Relaxed structures: CdHgZnTe3

In strained CdHgZnTe3, one Hg atom in 4 was replaced by Ga, In or Bi. All runs used one cell of 24 atoms, in which the atoms and the lattice normal to the strained plane relaxed.

Ga substituting for Hg in CdHgZnTe3 (P3m1), under -2.4% of biaxial strain in the (0001) plane (on the ordered crystal's own axes), 1 in 4, relaxed in PBEsol:
{"group": "P3m1", "cell": {"a": 8.772, "c": 11.244}, "sites": [["Cd", "1b", "1/3", "2/3", 0.6475], ["Cd", "3d", 0.3281, 0.1641, 0.6574], ["Ga", "1a", 0, 0, 0.0115], ["Hg", "3d", 0.5026, 0.0053, 0.9966], ["Te", "1a", 0, 0, 0.7701], ["Te", "1b", "1/3", "2/3", 0.3989], ["Te", "1c", "2/3", "1/3", 0.1055], ["Te", "3d", 0.002, 0.501, 0.75], ["Te", "3d", 0.1634, 0.3268, 0.0978], ["Te", "3d", 0.3317, 0.1658, 0.4084], ["Zn", "1c", "2/3", "1/3", 0.3389], ["Zn", "3d", 0.165, 0.3301, 0.3325]]}

In substituting for Hg in CdHgZnTe3 (P3m1), under -2.4% of biaxial strain in the (0001) plane (on the ordered crystal's own axes), 1 in 4, relaxed in PBEsol:
{"group": "P3m1", "cell": {"a": 8.772, "c": 11.366}, "sites": [["Cd", "1b", "1/3", "2/3", 0.6521], ["Cd", "3d", 0.3333, 0.1666, 0.6532], ["Hg", "3d", 0.5036, 0.0072, 0.9949], ["In", "1a", 0, 0, 0.0081], ["Te", "1a", 0, 0, 0.7557], ["Te", "1b", "1/3", "2/3", 0.4063], ["Te", "1c", "2/3", "1/3", 0.1048], ["Te", "3d", 0.0004, 0.5002, 0.7511], ["Te", "3d", 0.1704, 0.3408, 0.1036], ["Te", "3d", 0.3331, 0.1666, 0.4071], ["Zn", "1c", "2/3", "1/3", 0.3359], ["Zn", "3d", 0.1663, 0.3326, 0.3357]]}

Bi substituting for Hg in CdHgZnTe3 (P3m1), under -2.4% of biaxial strain in the (0001) plane (on the ordered crystal's own axes), 1 in 4, relaxed in PBEsol:
{"group": "P3m1", "cell": {"a": 8.772, "c": 11.606}, "sites": [["Bi", "1a", 0, 0, 0.0168], ["Cd", "1b", "1/3", "2/3", 0.6607], ["Cd", "3d", 0.334, 0.167, 0.6465], ["Hg", "3d", 0.5051, 0.0101, 0.9895], ["Te", "1a", 0, 0, 0.7381], ["Te", "1b", "1/3", "2/3", 0.4174], ["Te", "1c", "2/3", "1/3", 0.1018], ["Te", "3d", 0.179, 0.358, 0.1126], ["Te", "3d", 0.3366, 0.1683, 0.4049], ["Te", "3d", 0.5021, 0.0042, 0.75], ["Zn", "1c", "2/3", "1/3", 0.3295], ["Zn", "3d", 0.1678, 0.3356, 0.3417]]}
